Relaxed structures: GdPdBi

The Gd and Bi atoms of GdPdBi were arranged in different patterns on the sites that they share. All patterns used one cell of 12 atoms with 8 of these sites, and the atoms and the lattice relaxed.

GdPdBi (F-43m), spin-polarized, relaxed in PBEsol (VASP):
{"group": "F-43m", "cell": {"a": 6.665}, "sites": [["Bi", "4b", 0, 0, 0.5], ["Gd", "4a", 0, 0, 0], ["Pd", "4c", 0.25, 0.25, 0.25]]}

GdPdBi (P42/mmc), spin-polarized, relaxed in PBEsol (VASP):
{"group": "P4_2/mmc", "cell": {"a": 4.615, "c": 7.251}, "sites": [["Bi", "2f", 0.5, 0.5, 0.25], ["Gd", "2e", 0, 0, 0.25], ["Pd", "2c", 0, 0.5, 0]]}

GdPdBi (P4/nmm), spin-polarized, relaxed in PBEsol (VASP):
{"group": "P4/nmm", "origin": 2, "cell": {"a": 4.919, "c": 6.513}, "sites": [["Bi", "2b", 0.25, 0.75, 0.5], ["Gd", "2a", 0.25, 0.75, 0], ["Pd", "2c", 0.25, 0.25, 0.237]]}
